Relaxed structures: TaMoS2Se2

Biaxial strain was applied to a sheet of TaMoS2Se2 in its plane. Positive strain is tensile. Only the atoms relaxed in the strained cells.

A sheet of TaMoS2Se2, relaxed in PBEsol (Quantum ESPRESSO):
6
Lattice="5.6992 0 0 0 3.2908 0 0 0 16.3359" pbc="T T F"
Se 4.772 1.645 6.512
S 1.884 0 6.618
Mo 0.047 0 8.168
Ta 2.79 1.645 8.168
S 1.884 0 9.718
Se 4.772 1.645 9.824

A sheet of TaMoS2Se2, +0.5% biaxial strain in its plane, relaxed in PBEsol (Quantum ESPRESSO):
6
Lattice="5.7278 0 0 0 3.3073 0 0 0 16.3359" pbc="T T F"
Se 4.795 1.654 6.52
S 1.893 0 6.622
Mo 0.051 0 8.168
Ta 2.801 1.654 8.168
S 1.893 0 9.714
Se 4.795 1.654 9.816

A sheet of TaMoS2Se2, +1% biaxial strain in its plane, relaxed in PBEsol (Quantum ESPRESSO):
6
Lattice="5.7563 0 0 0 3.3237 0 0 0 16.3359" pbc="T T F"
Se 4.819 1.662 6.528
S 1.903 0 6.627
Mo 0.054 0 8.168
Ta 2.812 1.662 8.168
S 1.903 0 9.709
Se 4.819 1.662 9.808

A sheet of TaMoS2Se2, +2% biaxial strain in its plane, relaxed in PBEsol (Quantum ESPRESSO):
6
Lattice="5.8133 0 0 0 3.3566 0 0 0 16.3359" pbc="T T F"
Se 4.867 1.678 6.542
S 1.922 0 6.636
Mo 0.058 0 8.168
Ta 2.836 1.678 8.168
S 1.922 0 9.7
Se 4.867 1.678 9.794
